Relaxed structures: LaY2LuO6

In LaY2LuO6, one Y atom in 6 (7-fold site) was replaced by Al, Sr or Hf. All runs used one cell of 30 atoms, in which the atoms and the lattice relaxed.

Al substituting for Y (7-fold site) in LaY2LuO6 (Pm), 1 in 6, relaxed in PBEsol:
30
Lattice="5.955 -3.6098 0.0116 0.0164 3.6098 6.28 -6.0151 -7.3191 0.0454" pbc="T T T"
O -0.164 -1.625 0.084
O 2.078 -3.633 0.731
O -3.829 -7.299 1.002
Y -1.605 -7.333 1.005
O 2.172 -7.279 0.995
Y -1.552 -3.648 0.998
Y 4.457 -3.637 1.093
La 1.37 -5.443 2.109
La 1.363 -1.769 2.137
La -4.548 -5.503 2.184
O -2.049 -5.467 2.212
O -2.134 -1.854 2.168
O 3.805 -1.791 2.205
O -0.117 0.086 2.91
O 0.059 -7.327 3.306
O 0.007 -3.614 3.297
Lu 4.621 -1.897 4.205
Lu -1.45 -5.498 4.261
O 2.085 -5.456 4.326
Lu -1.615 -1.914 4.273
O 2.023 -1.588 4.447
O -3.967 -5.784 4.465
O -2.261 -3.77 5.148
O -2.084 -0.007 5.163
Al 2.223 -0.023 5.239
O 4.016 -0.014 5.155
Y -4.563 -3.746 5.261
Y 1.395 -3.572 5.26
O -0.126 -5.434 6.259
O -0.261 -2.142 6.298

Sr substituting for Y (7-fold site) in LaY2LuO6 (Pm), 1 in 6, spin-polarized, relaxed in PBEsol:
30
Lattice="5.8423 -3.6771 0.0012 -0.0138 3.6563 6.2748 -6.0237 -7.646 0.2083" pbc="T T T"
O 2.065 -7.569 1.069
O 2.02 -3.761 1.141
O -3.88 -7.62 1.162
Y -1.655 -7.617 1.166
Y -1.626 -3.942 1.233
Y 4.259 -3.769 1.151
La 1.362 -1.813 2.138
O 3.855 -1.796 2.134
La 1.285 -5.673 2.218
O -2.024 -2.001 2.21
O -2.121 -5.764 2.301
La -4.649 -5.748 2.268
O -0.045 0.053 2.965
O -0.048 -7.496 3.379
O -0.144 -3.825 3.365
O 2.116 -2.106 4.323
Lu 4.266 -1.972 4.264
Lu -1.676 -5.806 4.417
O 2.06 -5.652 4.423
Lu -1.628 -2.128 4.368
O -3.877 -5.819 4.452
Sr 1.142 -0.086 5.223
O 3.864 -0.032 5.2
Y -4.583 -3.891 5.348
O -2.255 -3.936 5.318
Y 1.187 -3.848 5.321
O -1.668 -0.164 5.323
O -0.142 2.216 6.126
O -0.192 -5.655 6.287
O -0.216 -2.302 6.386

Hf substituting for Y (7-fold site) in LaY2LuO6 (Pm), 1 in 6, spin-polarized, relaxed in PBEsol:
30
Lattice="5.7774 -3.5827 0.0759 0.0854 3.5872 6.5778 -5.7776 -7.1659 -0.0828" pbc="T T T"
Y -1.463 -7.18 0.939
Y -1.497 -3.588 0.891
O 1.972 -3.554 0.924
O -3.603 -7.191 0.963
Y 4.275 -3.545 0.958
O 2.002 -7.175 1.064
La -4.502 -5.436 2.206
O -1.765 -5.371 2.174
O -1.717 -1.756 2.175
La 1.367 -5.353 2.316
O 4.082 -1.821 2.288
La 1.214 -1.749 2.275
O 0.101 -7.158 3.6
O 0.098 -3.591 3.564
O 0.126 0.009 3.855
Lu -1.383 -5.381 4.348
O -3.615 -5.459 4.388
O 2.189 -5.38 4.425
Lu -1.399 -1.76 4.398
Lu 4.379 -1.805 4.466
O 2.121 -1.686 4.458
Y -4.275 -3.593 5.426
O -1.962 -3.587 5.419
O -2.102 0.026 5.432
Y 1.448 -3.57 5.48
Hf 1.509 0.011 5.468
O 3.702 -0.009 5.486
O 0.054 1.666 6.324
O 0.011 -5.406 6.365
O 0.042 -1.645 6.354
